Relaxed structures: Mg2GaAl3O8

A uniaxial stress strained Mg2GaAl3O8 along [010]. Positive strain is tensile. Indices refer to the conventional cell of the ordered crystal (Cm). On the hexagonal axes of the simpler crystal in which Al and Ga aren't told apart, [010] is of the type <11-20>. The atoms and the rest of the lattice relaxed, so that the only stress is the imposed one.

Mg2GaAl3O8 (Cm), -0.75% uniaxial strain along [010], relaxed in PBEsol (VASP):
{"group": "Cm", "cell": {"a": 16.888, "b": 3.09, "c": 5.418, "beta": 95.94}, "sites": [["Al", "2a", 0.3223, 0, 0.1057], ["Al", "2a", 0.4934, 0.5, 0.9984], ["Al", "2a", 0.4938, 0, 0.4963], ["Ga", "2a", 0.322, 0.5, 0.6089], ["Mg", "2a", 0.1665, 0, 0.3865], ["Mg", "2a", 0.1666, 0.5, 0.8914], ["O", "2a", 0.0489, 0, 0.3489], ["O", "2a", 0.0493, 0.5, 0.8532], ["O", "2a", 0.2042, 0.5, 0.5709], ["O", "2a", 0.2082, 0, 0.0699], ["O", "2a", 0.3225, 0, 0.43], ["O", "2a", 0.3229, 0.5, 0.948], ["O", "2a", 0.4384, 0, 0.1447], ["O", "2a", 0.441, 0.5, 0.6473]]}

Mg2GaAl3O8 (Cm), +0.75% uniaxial strain along [010], relaxed in PBEsol (VASP):
{"group": "Cm", "cell": {"a": 16.862, "b": 3.136, "c": 5.37, "beta": 96.27}, "sites": [["Al", "2a", 0.0061, 0.5, 0.503], ["Al", "2a", 0.0066, 0, 0.0012], ["Al", "2a", 0.1777, 0.5, 0.8934], ["Ga", "2a", 0.178, 0, 0.3902], ["Mg", "2a", 0.3332, 0.5, 0.6141], ["Mg", "2a", 0.3332, 0, 0.1092], ["O", "2a", 0.059, 0, 0.3519], ["O", "2a", 0.0616, 0.5, 0.8544], ["O", "2a", 0.1772, 0, 0.0472], ["O", "2a", 0.1777, 0.5, 0.5656], ["O", "2a", 0.2919, 0.5, 0.9341], ["O", "2a", 0.296, 0, 0.433], ["O", "2a", 0.4508, 0, 0.1495], ["O", "2a", 0.4511, 0.5, 0.6531]]}

Mg2GaAl3O8 (Cm), +1.5% uniaxial strain along [010], relaxed in PBEsol (VASP):
{"group": "Cm", "cell": {"a": 16.846, "b": 3.16, "c": 5.346, "beta": 96.43}, "sites": [["Al", "2a", 0.3223, 0, 0.1071], ["Al", "2a", 0.4934, 0.5, 0.9989], ["Al", "2a", 0.4939, 0, 0.4972], ["Ga", "2a", 0.322, 0.5, 0.6102], ["Mg", "2a", 0.167, 0.5, 0.8905], ["Mg", "2a", 0.167, 0, 0.3856], ["O", "2a", 0.0489, 0, 0.3459], ["O", "2a", 0.0492, 0.5, 0.8494], ["O", "2a", 0.2039, 0.5, 0.5651], ["O", "2a", 0.208, 0, 0.0639], ["O", "2a", 0.3221, 0, 0.4366], ["O", "2a", 0.3227, 0.5, 0.9553], ["O", "2a", 0.4384, 0, 0.146], ["O", "2a", 0.441, 0.5, 0.6483]]}

Mg2GaAl3O8 (Cm), +1.5% uniaxial strain along [010], other dimensions held, relaxed in PBEsol (VASP):
{"group": "Cm", "cell": {"a": 16.876, "b": 3.16, "c": 5.393, "beta": 96.12}, "sites": [["Al", "2a", 0.3224, 0, 0.107], ["Al", "2a", 0.4934, 0.5, 0.9982], ["Al", "2a", 0.4939, 0, 0.4964], ["Ga", "2a", 0.3221, 0.5, 0.6101], ["Mg", "2a", 0.1671, 0.5, 0.8918], ["Mg", "2a", 0.1672, 0, 0.3871], ["O", "2a", 0.0488, 0, 0.3452], ["O", "2a", 0.0491, 0.5, 0.8487], ["O", "2a", 0.204, 0.5, 0.5673], ["O", "2a", 0.208, 0, 0.0661], ["O", "2a", 0.322, 0, 0.435], ["O", "2a", 0.3227, 0.5, 0.9536], ["O", "2a", 0.4384, 0, 0.1455], ["O", "2a", 0.441, 0.5, 0.6479]]}
